Relaxed structures: SrAg2Te2

Films of SrAg2Te2 with (001) faces were cut to different thicknesses. Each has the bulk's composition, and bare surfaces. Indices refer to the conventional cell of the ordered crystal (C2/c). The in-plane lattice was held at the bulk's, and all atoms relaxed.

The (001) surface of SrAg2Te2 (C2/c), 6.8 Å film, relaxed in HSE06:
10
Lattice="5.0907 0 0 -2.5454 8.9325 0 0 0 17.8448" pbc="T T F"
Te 2.774 7.806 6.934
Ag 2.774 0.312 7.162
Te 2.774 3.16 7.259
Sr 0.229 5.533 7.366
Ag 0.229 1.684 8.114
Ag 2.774 7.248 9.731
Sr 2.774 3.399 10.479
Te 0.229 5.772 10.586
Ag 0.229 8.62 10.683
Te 0.229 1.126 10.911

The (001) surface of SrAg2Te2 (C2/c), 6.8 Å film, relaxed in PBEsol:
10
Lattice="5.0315 0 0 -2.5157 8.8147 0 0 0 17.8448" pbc="T T F"
Te 2.741 7.756 7.043
Te 2.742 3.152 7.215
Sr 0.226 5.512 7.441
Ag 2.741 0.343 7.468
Ag 0.226 1.768 8.085
Ag 2.742 7.047 9.76
Sr 2.742 3.303 10.404
Ag 0.226 8.471 10.377
Te 0.226 5.662 10.63
Te 0.226 1.059 10.801

The (001) surface of SrAg2Te2 (C2/c), 6.8 Å film, relaxed in r2SCAN:
10
Lattice="5.0273 0 0 -2.5136 9.0302 0 0 0 17.8448" pbc="T T F"
Te 2.739 7.916 6.973
Te 2.739 3.214 7.231
Ag 2.739 0.339 7.414
Sr 0.226 5.618 7.381
Ag 0.226 1.757 8.098
Ag 2.739 7.273 9.747
Ag 0.226 8.691 10.431
Sr 2.739 3.412 10.463
Te 0.226 5.816 10.614
Te 0.226 1.114 10.872

The (001) surface of SrAg2Te2 (C2/c), 13.5 Å film, relaxed in HSE06:
20
Lattice="5.0907 0 0 -2.5454 8.9325 0 0 0 24.6" pbc="T T F"
Te 2.586 7.756 6.704
Ag 2.572 0.271 6.987
Te 2.677 3.142 7.19
Sr 0.103 5.43 7.293
Ag 0.039 1.65 7.759
Ag 1.849 7.649 9.408
Te 0.425 5.505 10.549
Te 0.318 1.097 10.574
Sr 2.881 3.212 10.559
Ag -0.95 7.701 11.369
Ag 4.41 1.231 13.231
Sr 0.579 5.72 14.041
Te -1.949 7.836 14.026
Te 3.035 3.427 14.051
Ag 1.611 1.284 15.192
Ag -1.67 7.283 16.841
Sr 3.357 3.503 17.307
Te 0.783 5.791 17.41
Ag 0.888 8.662 17.613
Te 0.874 1.177 17.896

The (001) surface of SrAg2Te2 (C2/c), 13.5 Å film, relaxed in PBEsol:
20
Lattice="5.0315 0 0 -2.5157 8.8147 0 0 0 24.6" pbc="T T F"
Te 2.606 7.687 6.98
Te 2.673 3.091 7.285
Ag 2.583 0.252 7.444
Sr 0.138 5.381 7.452
Ag 0.077 1.679 7.957
Ag 1.67 7.606 9.594
Sr 2.855 3.145 10.585
Te 0.424 5.359 10.649
Te 0.298 1.087 10.718
Ag -0.828 7.641 11.235
Ag 4.248 1.173 13.365
Te -1.91 7.728 13.882
Te 2.996 3.456 13.951
Sr 0.565 5.669 14.015
Ag 1.75 1.209 15.005
Ag -1.689 7.135 16.643
Sr 3.281 3.434 17.148
Ag 0.837 8.563 17.156
Te 0.746 5.723 17.315
Te 0.813 1.128 17.62

The (001) surface of SrAg2Te2 (C2/c), 13.5 Å film, relaxed in r2SCAN:
20
Lattice="5.0273 0 0 -2.5136 9.0302 0 0 0 24.6" pbc="T T F"
Te 2.621 7.848 6.845
Te 2.681 3.173 7.21
Ag 2.607 0.275 7.272
Sr 0.151 5.508 7.335
Ag 0.104 1.697 7.853
Ag 1.715 7.823 9.518
Sr 2.842 3.27 10.571
Te 0.41 5.559 10.589
Te 0.29 1.145 10.669
Ag -0.795 7.902 11.229
Ag 4.212 1.128 13.371
Te -1.9 7.886 13.931
Te 3.007 3.471 14.011
Sr 0.575 5.76 14.029
Ag 1.702 1.207 15.082
Ag -1.715 7.333 16.747
Sr 3.266 3.523 17.265
Ag 0.81 8.756 17.328
Te 0.735 5.857 17.39
Te 0.796 1.183 17.755

The (001) surface of SrAg2Te2 (C2/c), 13.5 Å film, relaxed in r2SCAN+D3(BJ)-ATM:
20
Lattice="4.977 0 0 -2.4885 8.9971 0 0 0 24.6" pbc="T T F"
Te 2.703 7.846 6.891
Te 2.732 3.192 7.231
Ag 2.686 0.299 7.34
Sr 0.235 5.53 7.363
Ag 0.202 1.752 7.927
Ag 1.839 7.817 9.567
Sr 2.858 3.324 10.575
Te 0.444 5.595 10.607
Te 0.336 1.191 10.723
Ag -0.559 8.033 11.302
Ag 3.942 0.964 13.298
Te -1.93 7.807 13.877
Te 2.939 3.402 13.993
Sr 0.524 5.673 14.025
Ag 1.544 1.18 15.033
Ag -1.796 7.245 16.673
Sr 3.148 3.468 17.237
Ag 0.697 8.698 17.26
Te 0.65 5.805 17.369
Te 0.68 1.151 17.709
